Computed properties of Mn2FeCoC4 (I-4)

Mn2FeCoC4 was modelled from Mn2FeCoN4 (I-4) by replacing N by C.

The geometry is from PBEsol (our DFT code, 420 eV cutoff) under symmetry constraints. Single-point runs followed with the hybrid HSE06 (our DFT code) and r2SCAN (VASP).

Computing times, on virtual CPUs of a shared AMD EPYC server
Method | k-points | One run
PBEsol (our DFT code) | 12×12×12 | 3.3 min on 1 CPU
r2SCAN (VASP) | 12×12×12 | not given
HSE06 (our DFT code) | 10×10×10 | 90 s on 16 CPUs
PBEsol+DMFT (w2dynamics) | 10×10×10 | not given
One run is the wall time to compute the 8-atom cell from scratch, at fixed geometry with those k-points, plus any analysis of its bands, orbitals and charges, which differs between methods. DMFT's k-points and times are for primitive cells, which can have fewer atoms, and one run covers its bands and all the iterations of its loop.

The formation energy's elemental references include diamond-cubic C and antiferromagnetic fcc Mn. HSE06 tends to make a metal's bands too wide and its moments too large, so a GGA is often nearer to measurement. The density of states is a broadened average over interpolated bands, and can be 20% or more from the value at the Fermi level itself. The spins were started parallel, and another order may lie lower.

The crystal is tetragonal (I-4). Its primitive cell in POSCAR format:
Mn2FeCoC4
1.0
-2.1162 2.1162 4.2303
2.1162 -2.1162 4.2303
2.1162 2.1162 -4.2303
C Mn Fe Co
4 2 1 1
Direct
0.1222 0.6219 0.9958
0.3781 0.3739 0.5003
0.6261 0.1264 0.0042
0.8736 0.8778 0.4997
0.5 0.5 0
0.25 0.75 0.5
0.75 0.25 0.5
0 0 0

In PBEsol it is unstable against its elements.

Property | Method and value
Formation energy (eV/atom) | PBEsol gives 0.416
Spin moment per atom (μB) | PBEsol gives 0.13, HSE06 gives 0.58, r2SCAN gives 0.39
Volume per atom (Å³) | PBEsol gives 9.47
Density of states at E_F (states/eV per atom) | PBEsol gives 0.43, HSE06 gives 0.26, r2SCAN gives 0.67

It has no band gap in PBEsol, and the states at the Fermi level are mainly Mn d and Fe d. It has none in HSE06 either. Dynamical mean-field theory (PBEsol+DMFT in w2dynamics; U = 8.1 eV and J = 0.88 eV on Co d; U = 7.2 eV and J = 0.82 eV on Fe d; U = 6.8 eV and J = 0.76 eV on Mn d) describes the paramagnet at 600 K. Such results depend on U and J. The paramagnet is a Fermi liquid. It has a mass enhancement of 1.9 and unscreened d moments of up to 0.7 μB.